Crystal record: Lu2In3Ga3N8 (P3m1)

Lu2In3Ga3N8 was built from Sc2In3Ga3N8 (P3m1; itself made from InN by substitution) by replacing Sc by Lu.

We optimised the atoms and lattice with plane-wave HSE06 in our DFT code, keeping the symmetry. For comparison we relaxed it with r2SCAN (our DFT code) and the machine-learned potential PET-MAD-S 1.6.

Computing times, on virtual CPUs of a shared AMD EPYC server
Method | k-points | One run
HSE06 (our DFT code) | 7×7×1 | 83 s on 2 CPUs
r2SCAN (our DFT code) | 8×8×1 | 52 s on 1 CPU
Hartree-Fock (our DFT code) | 5×5×1 | 2 min on 2 CPUs
PET-MAD-S 1.6 | n/a | under 1 s on 1 CPU
One run is the wall time to compute the 16-atom cell from scratch, at fixed geometry with those k-points, plus any analysis of its bands, orbitals and charges, which differs between methods. Semilocal runs correct the energies, forces and stresses of HSE06 (our DFT code) and Hartree-Fock (our DFT code) for a coarse k-mesh, and a single run's time leaves them out.

Trigonal, P3m1 (No. 156), with a = 3.440 Å, c = 22.253 Å
N 1b (1/3, 2/3, 0.2179), 1a (0, 0, 0.1062), 1b (1/3, 2/3, 0.4796), 1a (0, 0, 0.3478), 1b (1/3, 2/3, 0.7028), 1a (0, 0, 0.5920), 1b (1/3, 2/3, 0.9733), 1a (0, 0, 0.8366)
Lu 1b (1/3, 2/3, 0.8736), 1a (0, 0, 0.7370)
Ga 1b (1/3, 2/3, 0.1311), 1b (1/3, 2/3, 0.6164), 1a (0, 0, 0.5046)
In 1a (0, 0, 0.0084), 1b (1/3, 2/3, 0.3817), 1a (0, 0, 0.2509)

Property | Method and value
Band gap (eV) | HSE06 gives 1.59, r2SCAN gives 0.90
Formation energy (eV/atom) | HSE06 gives −0.496, r2SCAN gives −0.643, PET-MAD-S 1.6 gives −0.660
Volume per atom (Å³) | HSE06 gives 14.25, r2SCAN gives 14.25, PET-MAD-S 1.6 gives 14.20
Bulk modulus (GPa) | PET-MAD-S 1.6 gives 147

In HSE06 the gap is direct. Hartree-Fock typically makes a semiconductor's gap 5.9 eV too wide. Hartree-Fock in our DFT code disagrees on the band gap, giving 8.30 eV. mBJ in the program VASP has no result, as it failed a test of convergence. LMBJ in the program VASP has no result, as it failed a test of convergence.

At 0 K, HSE06 finds no imaginary vibration at the zone centre.